Crystal record: W6CoRh5 (P1)

This crystal was modelled from MoCo (Pmma) by replacing Mo by W, then replacing 83.3% of the Co by Rh in an ordered pattern.

r2SCAN: meta-GGA DFT, gave the structure
HSE06: hybrid DFT, at the r2SCAN geometry
MACE-MPA-0: machine-learned potential, relaxed for itself

Computing times, on virtual CPUs of a shared Intel Xeon server
Method | k-points | One run
r2SCAN | 7×7×5 | 5.5 min on 4 CPUs
r2SCAN+rVV10 | 7×7×5 | 7.5 min on 2 CPUs
HSE06 | 7×7×5 | 7.5 min on 12 CPUs
MACE-MPA-0 | n/a | under 1 s on 1 CPU
One run is the wall time to compute the 12-atom cell from scratch, at fixed geometry with those k-points, plus any analysis of its bands, orbitals and charges, which differs between methods.

The properties listed below are for a state with no moment on Co. HSE06 tends to make a metal's bands too wide and its moments too large, so a GGA is often nearer to measurement. The density of states is a broadened average over interpolated bands, and can be 20% or more from the value at the Fermi level itself.

The crystal is triclinic (P1). Its primitive cell in fractional coordinates:
a, b, c = 5.182, 5.509, 7.045 Å; α, β, γ = 66.53°, 109.18°, 105.15°
Rh 0.5614 0.8658 0.8051
Rh 0.8927 0.5339 0.1412
Rh 0.2179 0.1947 0.4755
Rh 0.1077 0.469 0.8572
Rh 0.4438 0.1327 0.1934
Co 0.7726 0.7957 0.5236
W 0.5621 0.3718 0.8033
W 0.8881 0.0291 0.146
W 0.2246 0.7019 0.4762
W 0.4472 0.6363 0.1968
W 0.7745 0.3021 0.5252
W 0.1073 0.967 0.8565

Method | Volume per atom (Å³) | Density of states within 0.4 eV of E_F (states/eV per atom)
r2SCAN | 14.35 | 0.75
HSE06 | n/a | 0.61
MACE-MPA-0 | 14.61 | n/a

It has no band gap in r2SCAN, and the states at the Fermi level are mainly W d and Rh d. It has none in HSE06 either.